Relaxed structures: Cs2CuBrCl6

In Cs2CuBrCl6, a fraction x of the Cs atoms was replaced by K. Every composition used one cell of 10 atoms with 2 of these sites, and the atoms and the lattice relaxed.

Cs2CuBrCl6 (I4/mmm), relaxed in r2SCAN (VASP):
{"group": "I4/mmm", "cell": {"a": 7.588, "c": 10.646}, "sites": [["Br", "2b", 0, 0, 0.5], ["Cl", "4e", 0, 0, 0.2756], ["Cl", "8h", 0.204, 0.204, 0], ["Cs", "4d", 0, 0.5, 0.25], ["Cu", "2a", 0, 0, 0]]}

CsKCuBrCl6 (I-4m2), unstable to distortion according to a learned potential, relaxed in PBEsol (VASP):
{"group": "I-4m2", "cell": {"a": 7.388, "c": 10.379}, "sites": [["Br", "2b", 0, 0, 0.5], ["Cl", "4e", 0, 0, 0.2712], ["Cl", "8g", 0.2091, 0.2091, 0], ["Cs", "2d", 0, 0.5, 0.75], ["Cu", "2a", 0, 0, 0], ["K", "2c", 0, 0.5, 0.25]]}

CsKCuBrCl6 (I-4m2), unstable to distortion according to a learned potential, relaxed in TM (VASP):
{"group": "I-4m2", "cell": {"a": 7.418, "c": 10.312}, "sites": [["Br", "2b", 0, 0, 0.5], ["Cl", "4e", 0, 0, 0.2688], ["Cl", "8g", 0.2091, 0.2091, 0], ["Cs", "2d", 0, 0.5, 0.75], ["Cu", "2a", 0, 0, 0], ["K", "2c", 0, 0.5, 0.25]]}

CsKCuBrCl6 (I-4m2), unstable to distortion according to a learned potential, relaxed in HSE06 (VASP):
{"group": "I-4m2", "cell": {"a": 7.613, "c": 10.834}, "sites": [["Br", "2b", 0, 0, 0.5], ["Cl", "4e", 0, 0, 0.2817], ["Cl", "8g", 0.2014, 0.2014, 0], ["Cs", "2d", 0, 0.5, 0.75], ["Cu", "2a", 0, 0, 0], ["K", "2c", 0, 0.5, 0.25]]}

K2CuBrCl6 (I4/mmm), unstable to distortion according to a learned potential, relaxed in PBEsol (VASP):
{"group": "I4/mmm", "cell": {"a": 7.317, "c": 10.255}, "sites": [["Br", "2b", 0, 0, 0.5], ["Cl", "4e", 0, 0, 0.2688], ["Cl", "8h", 0.2112, 0.2112, 0], ["Cu", "2a", 0, 0, 0], ["K", "4d", 0, 0.5, 0.25]]}

K2CuBrCl6 (I4/mmm), unstable to distortion according to a learned potential, relaxed in TM (VASP):
{"group": "I4/mmm", "cell": {"a": 7.341, "c": 10.19}, "sites": [["Br", "2b", 0, 0, 0.5], ["Cl", "4e", 0, 0, 0.2667], ["Cl", "8h", 0.2113, 0.2113, 0], ["Cu", "2a", 0, 0, 0], ["K", "4d", 0, 0.5, 0.25]]}

K2CuBrCl6 (I4/mmm), unstable to distortion according to a learned potential, relaxed in HSE06 (VASP):
{"group": "I4/mmm", "cell": {"a": 7.509, "c": 10.667}, "sites": [["Br", "2b", 0, 0, 0.5], ["Cl", "4e", 0, 0, 0.2789], ["Cl", "8h", 0.2042, 0.2042, 0], ["Cu", "2a", 0, 0, 0], ["K", "4d", 0, 0.5, 0.25]]}
